Crystal record: Cd2Zn3S4Se (R3m)

The starting structure is that of ZnS (R3m), with 2/5 of the Zn replaced by Cd and 1/5 of the S replaced by Se in one ordered arrangement.

VASP relaxed the cell in PBEsol, with PBE PAW potentials (S, Zn, Se, Cd), a 450 eV cutoff, Gaussian smearing of 0.02 eV. That geometry also served for the hybrid HSEsol (VASP). A copy was also relaxed with the machine-learned potential PET-OMat-S.

Computing times, on virtual CPUs of a shared server
Method | k-points | One run
PBEsol (VASP) | 8×8×8 | 4.7 min on 2 CPUs
SCAN (VASP) | 8×8×8 | 16 min on 8 CPUs
HSEsol (VASP) | 4×4×4 | 12 min on 16 CPUs
PET-OMat-S | n/a | under 1 s on 1 CPU
One run is the wall time to compute the 10-atom cell from scratch, at fixed geometry with those k-points, plus any analysis of its bands, orbitals and charges, which differs between methods.

The formation energy's elemental references include the S8 molecule.

{"space_group": "R3m (No. 160, hexagonal axes)", "abc_angstrom": [3.932, 3.932, 49.187], "angles": [90, 90, 120], "sites": [["S", "3a", 0, 0, 0.6914], ["S", "3a", 0, 0, 0.0861], ["S", "3a", 0, 0, 0.4809], ["S", "3a", 0, 0, 0.2093], ["Zn", "3a", 0, 0, 0.7385], ["Zn", "3a", 0, 0, 0.1332], ["Zn", "3a", 0, 0, 0.5281], ["Se", "3a", 0, 0, 0.9513], ["Cd", "3a", 0, 0, 0.2602], ["Cd", "3a", 0, 0, 0.0043]]}

At 0 K, PET-OMat-S finds no imaginary vibration in a supercell of 40 atoms.

Band gap (eV): PBEsol gives 0.72, HSEsol gives 1.73
Formation energy (eV/atom): PBEsol gives −0.676, PET-OMat-S gives −0.697
Volume per atom (Å³): PBEsol gives 21.95, PET-OMat-S gives 23.15
Bulk modulus (GPa): PET-OMat-S gives 58

In PBEsol the gap is direct; the valence edge is mainly Se p; the conduction edge is mainly S s and Zn s. The force field Stillinger-Weber disagrees on the bulk modulus, giving 80 GPa.